Relaxed structures: TiNiSi2

The outermost plane of Ti on both faces of a (100) film of TiNiSi2 was replaced by Zr, Hf or Ta. The film has 24 atoms in its cell. They relaxed, at the in-plane lattice that an earlier step gave it.

A (100) film of TiNiSi2, about 11 Å thick (on the ordered crystal's own axes), relaxed in PBEsol:
24
Lattice="3.5644 0 0 0 8.1915 0 0 0 21.911" pbc="T T F"
Si 0 1.221 6.377
Si 1.782 4.212 6.561
Ti 0 6.163 6.566
Ni 1.782 8.142 6.591
Ti 1.782 2.119 8.181
Si 0 4.116 8.228
Si 1.782 6.67 8.321
Ni 0 8.163 8.32
Si 0 1.473 10.031
Si 1.782 4.089 10.055
Ti 0 6.049 10.111
Ni 1.782 8.187 10.081
Ni 0 0.005 11.83
Ti 1.782 2.142 11.8
Si 0 4.103 11.856
Si 1.782 6.718 11.88
Ni 1.782 0.029 13.591
Si 0 1.521 13.59
Si 1.782 4.075 13.683
Ti 0 6.073 13.73
Ni 0 0.049 15.32
Ti 1.782 2.029 15.345
Si 0 3.979 15.351
Si 1.782 6.97 15.534

A (100) film of TiNiSi2, about 11 Å thick (on the ordered crystal's own axes), with Zr for the outermost Ti, relaxed in PBEsol:
24
Lattice="3.5644 0 0 0 8.1915 0 0 0 22.1551" pbc="T T F"
Si 0 1.302 6.493
Zr 0 6.169 6.496
Si 1.782 4.045 6.638
Ni 1.782 0.014 6.697
Si 0 4.089 8.335
Ni 0 0.005 8.436
Ti 1.782 2.096 8.355
Si 1.782 6.716 8.43
Ni 1.782 0.008 10.203
Si 0 1.483 10.183
Si 1.782 4.088 10.178
Ti 0 6.05 10.199
Ti 1.782 2.141 11.956
Si 0 4.104 11.977
Si 1.782 6.709 11.972
Ni 0 8.184 11.952
Si 0 1.476 13.725
Ni 1.782 8.187 13.719
Si 1.782 4.102 13.82
Ti 0 6.096 13.8
Si 0 4.147 15.517
Ni 0 8.177 15.458
Zr 1.782 2.023 15.659
Si 1.782 6.89 15.662

A (100) film of TiNiSi2, about 11 Å thick (on the ordered crystal's own axes), with Hf for the outermost Ti, relaxed in PBEsol:
24
Lattice="3.5644 0 0 0 8.1915 0 0 0 22.1551" pbc="T T F"
Si 0 1.265 6.489
Hf 0 6.188 6.521
Si 1.782 4.079 6.639
Ni 1.782 8.165 6.695
Ti 1.782 2.102 8.331
Si 0 4.1 8.34
Ni 0 8.179 8.438
Si 1.782 6.7 8.45
Ni 1.782 0.005 10.205
Si 0 1.482 10.169
Si 1.782 4.087 10.176
Ti 0 6.047 10.217
Ti 1.782 2.144 11.938
Si 0 4.105 11.979
Si 1.782 6.709 11.986
Ni 0 8.187 11.95
Ni 1.782 0.012 13.717
Si 0 1.492 13.705
Si 1.782 4.091 13.815
Ti 0 6.089 13.824
Ni 0 0.027 15.46
Si 0 4.112 15.516
Hf 1.782 2.004 15.634
Si 1.782 6.926 15.666

A (100) film of TiNiSi2, about 11 Å thick (on the ordered crystal's own axes), with Ta for the outermost Ti, relaxed in PBEsol:
24
Lattice="3.5644 0 0 0 8.1915 0 0 0 22.1551" pbc="T T F"
Si 0 1.255 6.475
Si 1.782 4.16 6.643
Ta 0 6.128 6.744
Ni 1.782 8.153 6.658
Ti 1.782 2.105 8.294
Ni 0 0.018 8.42
Si 0 4.082 8.355
Si 1.782 6.725 8.463
Ni 1.782 0.005 10.214
Si 0 1.48 10.159
Si 1.782 4.079 10.168
Ti 0 6.038 10.216
Ti 1.782 2.154 11.939
Ni 0 8.186 11.941
Si 0 4.113 11.987
Si 1.782 6.711 11.996
Si 0 1.467 13.692
Ni 1.782 8.173 13.735
Si 1.782 4.109 13.8
Ti 0 6.086 13.861
Ta 1.782 2.063 15.411
Ni 0 0.038 15.497
Si 0 4.031 15.512
Si 1.782 6.937 15.68
